Relaxed structures: Zn3Sn2O7

In Zn3Sn2O7, one Zn atom in 12 (site 2 of 2) was replaced by Mg or Cd. All runs used one cell of 48 atoms, in which the atoms and the lattice relaxed.

Zn3Sn2O7 (Cmc21), relaxed in HSE06:
{"group": "Cmc2_1", "cell": {"a": 18.786, "b": 5.331, "c": 5.312}, "sites": [["O", "4a", 0, 0.1219, 0.3807], ["O", "8b", 0.0748, 0.4195, 0.8002], ["O", "8b", 0.1348, 0.0824, 0.1467], ["O", "8b", 0.2053, 0.367, 0.5626], ["Sn", "8b", 0.1036, 0.2471, 0.4731], ["Zn", "4a", 0, 0.2459, 0.0009], ["Zn", "8b", 0.2039, 0.2779, 0.9373]]}

Zn3Sn2O7 (Cmc21), relaxed in PBEsol:
{"group": "Cmc2_1", "cell": {"a": 18.805, "b": 5.34, "c": 5.305}, "sites": [["O", "4a", 0, 0.12, 0.3739], ["O", "8b", 0.0743, 0.4171, 0.8025], ["O", "8b", 0.1365, 0.0832, 0.1454], ["O", "8b", 0.2059, 0.3694, 0.5658], ["Sn", "8b", 0.1039, 0.2473, 0.4727], ["Zn", "4a", 0, 0.2448, 0.0017], ["Zn", "8b", 0.2047, 0.2777, 0.9366]]}

Mg substituting for Zn (site 2 of 2) in Zn3Sn2O7 (Cmc21), 1 in 12, relaxed in HSE06:
48
Lattice="-0.0028 5.3299 5.3362 -0.0011 -5.3182 5.3243 9.344 -2.6635 -0.0063" pbc="T T T"
O 2.58 -0.355 0.956
O 0.004 -0.637 2.044
Zn 5.457 -1.172 2.276
Sn 7.391 -3.975 2.447
Sn 1.919 -1.307 2.599
Zn 9.236 -1.34 2.67
O 3.837 -1.977 3.031
O 5.513 0.714 2.977
O 6.886 -2.168 3.314
O 2.583 0.388 3.595
O 8.003 -4.963 4.111
O 8.058 0.349 4.1
O 1.442 -2.184 4.397
O 1.522 3.182 4.432
O 0.008 -4.68 4.699
O 0.014 0.645 4.713
Zn 5.467 -4.157 4.964
Zn 3.752 -1.454 5.008
Zn 5.432 1.19 4.976
Mg 3.644 3.912 4.961
Sn 7.375 -6.668 5.11
Sn 7.397 -1.34 5.116
Sn 1.915 -4.003 5.257
Zn 9.247 -3.985 5.333
Sn 1.929 1.321 5.263
Zn 9.27 1.345 5.338
O 5.468 -6.063 5.595
O 5.511 -0.706 5.631
O 3.834 -3.339 5.68
O 3.828 2.028 5.695
O 6.883 -3.144 5.982
O 6.885 2.17 5.977
O 2.597 -0.369 6.248
O 7.991 -5.677 6.768
O 8.02 -0.346 6.773
O 1.422 -3.127 7.056
O 1.465 2.173 7.089
O 0.012 -0.628 7.37
Zn 5.458 -1.168 7.624
Zn 3.742 -3.876 7.665
Zn 3.728 1.468 7.679
Sn 7.395 -3.969 7.784
Sn 1.923 -1.317 7.895
Zn 9.245 -1.329 8.006
O 3.838 -1.995 8.321
O 5.5 0.728 8.294
O 6.891 -2.163 8.639
O 2.642 0.329 8.967

Mg substituting for Zn (site 2 of 2) in Zn3Sn2O7 (Cmc21), 1 in 12, relaxed in PBEsol:
48
Lattice="0.0029 5.3321 5.3476 0.0041 -5.3197 5.335 9.3173 -2.664 0.003" pbc="T T T"
O 2.64 -0.321 1.04
O 0.007 -0.595 2.039
Zn 5.382 -1.16 2.275
Sn 7.361 -3.967 2.417
Sn 1.899 -1.302 2.649
Zn 9.164 -1.305 2.692
O 5.49 0.714 2.996
O 3.833 -2.006 3.071
O 6.882 -2.12 3.232
O 2.651 0.35 3.69
O 8.068 -5.033 4.007
O 8.108 0.29 4.006
O 1.467 -2.146 4.5
O 1.532 3.211 4.525
O 0.018 0.604 4.711
Zn 5.4 -4.163 4.964
Zn 3.708 -1.437 5.033
Zn 5.363 1.176 4.976
Mg 3.622 3.926 4.994
Sn 7.352 -6.677 5.089
Sn 7.37 -1.346 5.093
Sn 1.898 -4.011 5.308
Sn 1.909 1.316 5.318
Zn 9.168 -4.021 5.363
Zn 9.195 1.306 5.369
O 5.458 -6.057 5.625
O 3.834 -3.313 5.724
O 5.492 -0.707 5.657
O 3.827 2.05 5.747
O 6.886 -3.191 5.904
O 6.88 2.128 5.903
O 2.662 -0.334 6.348
O 8.063 -5.608 6.674
O 8.088 -0.276 6.676
O 1.456 -3.167 7.162
O 1.487 2.144 7.193
O 0.018 -0.585 7.375
Zn 5.387 -1.158 7.629
Zn 3.701 -3.891 7.694
Zn 3.692 1.45 7.713
Sn 7.37 -3.961 7.768
Sn 1.904 -1.312 7.954
Zn 9.172 -1.291 8.042
O 5.485 0.726 8.328
O 3.836 -2.022 8.377
O 6.894 -2.113 8.568
O 2.698 0.299 9.063
O 0.015 0.607 10.049

Mg substituting for Zn (site 2 of 2) in Zn3Sn2O7 (Cmc21), 1 in 12, relaxed in r2SCAN:
48
Lattice="-0.0021 5.3245 5.3417 -0.0009 -5.3127 5.3298 9.3325 -2.6604 -0.0057" pbc="T T T"
O 2.607 -0.342 0.99
O 0.004 -0.619 2.041
Zn 5.423 -1.173 2.266
Sn 7.376 -3.968 2.433
Sn 1.912 -1.304 2.62
Zn 9.207 -1.324 2.681
O 3.836 -1.992 3.049
O 5.502 0.706 2.983
O 6.875 -2.149 3.284
O 2.613 0.374 3.633
O 8.025 -4.979 4.074
O 8.076 0.33 4.066
O 1.447 -2.166 4.436
O 1.524 3.191 4.468
O 0.014 0.627 4.712
Zn 5.436 -4.147 4.956
Zn 3.739 -1.439 5.013
Zn 5.399 1.19 4.968
Mg 3.636 3.919 4.97
Sn 7.361 -6.663 5.1
Sn 7.383 -1.34 5.105
Sn 1.909 -4 5.278
Zn 9.215 -3.995 5.347
Sn 1.921 1.318 5.286
Zn 9.24 1.328 5.353
O 5.458 -6.047 5.604
O 5.5 -0.699 5.639
O 3.834 -3.319 5.698
O 3.827 2.041 5.718
O 6.874 -3.156 5.955
O 6.874 2.153 5.95
O 2.625 -0.356 6.288
O 8.014 -5.648 6.735
O 8.044 -0.323 6.739
O 1.429 -3.139 7.097
O 1.469 2.158 7.13
O 0.012 -0.61 7.372
Zn 5.424 -1.17 7.618
Zn 3.73 -3.884 7.672
Zn 3.717 1.453 7.689
Sn 7.381 -3.962 7.777
Sn 1.915 -1.315 7.919
Zn 9.214 -1.313 8.024
O 3.836 -2.009 8.345
O 5.49 0.72 8.305
O 6.883 -2.143 8.614
O 2.667 0.317 9.007
O 0.006 0.631 10.041

Cd substituting for Zn (site 2 of 2) in Zn3Sn2O7 (Cmc21), 1 in 12, relaxed in PBEsol:
48
Lattice="0.0085 5.362 5.3564 0.0027 -5.3369 5.3311 9.4019 -2.6696 0.0035" pbc="T T T"
O 2.354 -0.44 0.701
O 7.965 -0.491 1.808
O 9.367 -3.308 2.044
Zn 5.643 -1.197 2.406
Sn 1.947 -1.315 2.485
Sn 7.463 -3.994 2.6
Zn 0.111 1.306 2.677
O 3.856 -1.944 3.004
O 5.549 0.694 3.08
O 2.475 0.523 3.304
O 6.756 -2.31 3.634
O 1.249 -2.343 4.082
O 1.414 3.072 4.148
O 7.931 -4.813 4.452
O 8.003 0.525 4.451
O 9.404 -2.018 4.683
Zn 5.702 -4.072 5.023
Zn 3.944 -1.504 5.008
Zn 5.64 1.241 5.044
Sn 1.939 -3.999 5.109
Sn 1.979 1.322 5.139
Sn 7.489 -6.676 5.295
Sn 7.499 -1.318 5.264
Zn 0.09 -1.31 5.361
Zn 0.157 4.042 5.377
O 3.867 -3.421 5.605
O 5.561 -0.656 5.689
O 3.875 1.877 5.724
O 5.631 -5.916 5.816
O 2.425 -0.542 5.915
O 6.794 -2.994 6.308
O 6.771 2.319 6.298
O 1.272 -2.999 6.758
O 1.313 2.332 6.794
O 7.924 -0.485 7.119
O 9.398 -3.261 7.372
Zn 3.931 -3.885 7.598
Zn 5.702 -1.217 7.653
Zn 3.947 1.517 7.695
Sn 1.957 -1.313 7.753
Sn 7.486 -3.969 7.964
Zn 0.079 1.363 8.031
O 3.887 -1.971 8.084
O 5.55 0.66 8.415
O 2.545 0.465 8.686
O 6.767 -2.272 8.991
O 9.391 -2.019 10.025
Cd 3.931 -1.381 10.2
